Relaxed structures: SrAg3Ga2

One point defect at a time was put into SrAg3Ga2: Ga-on-Sr antisite; Ag vacancy (next to 5 Ag and 4 Ga); C interstitial. The perfect cell has 24 atoms. Its lattice was held, and the atoms relaxed.

SrAg3Ga2 (P-1), relaxed in PBEsol:
{"group": "P-1", "cell": {"a": 4.296, "b": 7.861, "c": 8.442, "alpha": 114.81, "beta": 104.74, "gamma": 90.0}, "sites": [["Ag", "2i", 0.0355, 0.365, 0.071], ["Ag", "2i", 0.3174, 0.5592, 0.6347], ["Ag", "2i", 0.4073, 0.3266, 0.8144], ["Ga", "2i", 0.1901, 0.6775, 0.3802], ["Ga", "2i", 0.4823, 0.8313, 0.9643], ["Sr", "2i", 0.1523, 0.069, 0.3046]]}

SrAg3Ga2 (P-1), relaxed in r2SCAN:
{"group": "P-1", "cell": {"a": 4.349, "b": 7.907, "c": 8.554, "alpha": 114.61, "beta": 104.73, "gamma": 90.0}, "sites": [["Ag", "2i", 0.035, 0.364, 0.07], ["Ag", "2i", 0.3181, 0.561, 0.6362], ["Ag", "2i", 0.4063, 0.325, 0.8127], ["Ga", "2i", 0.1896, 0.6738, 0.3789], ["Ga", "2i", 0.4829, 0.832, 0.9655], ["Sr", "2i", 0.1524, 0.0696, 0.3049]]}

A neutral Ga-on-Sr antisite in SrAg3Ga2 (P-1), 24-atom cell, relaxed in PBEsol:
24
Lattice="-8.1643 -2.1482 0.0114 0 8.5929 0 -4.763 2.1482 -7.0762" pbc="T T T"
Sr -10.671 4.304 -6.552
Ga -5.045 4.271 -5.794
Ga -4.958 8.684 -5.835
Ga -9.089 6.668 -4.964
Ga -8.996 2.08 -4.78
Ag -7.497 4.36 -4.84
Ag -7.32 8.618 -4.684
Ag -5.387 6.478 -4.468
Ag -5.478 2.168 -4.402
Ag -3.256 4.248 -3.899
Ag -3.257 8.619 -3.87
Ag -9.66 4.288 -3.076
Ag -9.603 0.008 -3.023
Ag -7.604 6.43 -2.698
Ag -7.555 2.109 -2.47
Ag -5.605 4.276 -2.396
Ag -5.518 -0.001 -2.256
Ga -3.946 2.167 -2.233
Ga -3.971 6.403 -2.244
Ga -7.865 4.364 -1.161
Ga -7.796 -0.146 -1.078
Sr -2.306 -0.021 -0.424
Sr -2.211 4.32 -0.436
Ga -5.77 6.271 -0.12

A neutral Ga-on-Sr antisite in SrAg3Ga2 (P-1), 24-atom cell, relaxed in r2SCAN:
24
Lattice="-8.2728 -2.1745 -0.0184 0 8.6979 0 -4.8522 2.1745 -7.1476" pbc="T T T"
Sr -10.839 4.365 -6.608
Ga -5.084 8.76 -5.893
Ga -5.161 4.339 -5.846
Ga -9.232 6.775 -5.013
Ag -7.631 4.427 -4.913
Ga -9.117 2.152 -4.746
Ag -7.458 8.75 -4.739
Ag -5.539 2.183 -4.463
Ag -5.54 6.56 -4.515
Ag -3.315 4.267 -3.968
Ag -3.33 8.742 -3.933
Ag -9.772 4.355 -3.095
Ag -9.735 0.015 -3.048
Ag -7.761 6.515 -2.722
Ag -7.615 2.121 -2.468
Ag -5.679 4.308 -2.459
Ga -3.993 6.477 -2.376
Ga -4.003 2.184 -2.269
Ag -5.58 -0.013 -2.25
Ga -7.943 4.42 -1.168
Ga -7.886 -0.158 -1.075
Sr -2.255 4.385 -0.459
Sr -2.363 -0.03 -0.417
Ga -5.815 6.303 -0.402

A neutral Ag vacancy (next to 5 Ag and 4 Ga) in SrAg3Ga2 (P-1), 24-atom cell, relaxed in PBEsol:
23
Lattice="-8.1643 -2.1482 0.0114 0 8.5929 0 -4.763 2.1482 -7.0762" pbc="T T T"
Sr -10.612 4.292 -6.546
Sr -10.664 8.577 -6.436
Ga -5.067 4.264 -6.154
Ga -5.082 8.632 -5.849
Ag -7.358 4.279 -4.731
Ga -8.984 2.109 -4.615
Ag -5.394 6.392 -4.595
Ag -7.387 8.615 -4.558
Ga -8.905 6.471 -4.504
Ag -5.343 2.207 -4.449
Ag -3.372 4.393 -4.048
Ag -3.284 8.461 -3.961
Ag -9.69 4.246 -3.033
Ag -7.463 2.182 -2.484
Ga -3.465 2.153 -2.52
Ag -7.19 6.476 -2.446
Ag -5.475 0.178 -2.237
Ag -5.429 4.155 -2.193
Ga -4.116 6.456 -2.223
Ga -8.748 -0.051 -2.072
Ga -7.852 4.342 -1.158
Sr -2.308 -0.085 -0.425
Sr -2.291 4.371 -0.432

A neutral C interstitial in SrAg3Ga2 (P-1), 24-atom cell, relaxed in PBEsol:
25
Lattice="-8.1643 -2.1482 0.0114 0 8.5929 0 -4.763 2.1482 -7.0762" pbc="T T T"
C -8.507 9.161 -6.789
Sr -10.64 4.263 -6.688
Sr -10.965 8.462 -6.459
Ga -4.962 8.49 -5.873
Ga -5.063 4.346 -5.768
Ga -8.891 1.885 -5.252
Ag -7.343 8.373 -4.893
Ag -7.53 4.187 -4.769
Ga -9.029 6.32 -4.648
Ag -5.556 2.116 -4.486
Ag -5.147 6.442 -4.306
Ag -3.101 4.27 -4.033
Ag -3.301 8.596 -3.837
Ag -9.593 -0.037 -3.162
Ag -9.834 4.279 -2.96
Ag -7.8 2.135 -2.749
Ag -7.396 6.478 -2.587
Ag -5.661 0.134 -2.393
Ga -3.916 2.207 -2.369
Ag -5.409 4.368 -2.33
Ga -4.09 6.702 -1.705
Ga -7.823 4.249 -1.285
Ga -7.917 0.083 -1.148
Sr -1.998 0.133 -0.55
Sr -2.358 4.355 -0.377

A neutral C interstitial in SrAg3Ga2 (P-1), 24-atom cell, relaxed in r2SCAN:
25
Lattice="-8.2728 -2.1745 -0.0184 0 8.6979 0 -4.8522 2.1745 -7.1476" pbc="T T T"
C -8.722 9.373 -6.924
Sr -10.789 4.302 -6.783
Sr -11.149 8.55 -6.533
Ga -5.052 8.577 -5.939
Ga -5.155 4.395 -5.837
Ga -9.021 1.877 -5.343
Ag -7.667 4.209 -4.866
Ag -7.455 8.471 -4.936
Ga -9.149 6.385 -4.664
Ag -5.655 2.14 -4.541
Ag -5.216 6.512 -4.37
Ag -3.154 4.313 -4.097
Ag -3.358 8.691 -3.886
Ag -9.733 -0.044 -3.212
Ag -9.98 4.322 -3.002
Ag -7.939 2.158 -2.797
Ag -7.472 6.558 -2.615
Ag -5.743 0.158 -2.424
Ga -3.973 2.24 -2.428
Ag -5.458 4.441 -2.335
Ga -4.164 6.819 -1.725
Ga -7.923 4.289 -1.321
Ga -8.025 0.09 -1.184
Sr -2.001 0.126 -0.575
Sr -2.389 4.41 -0.376
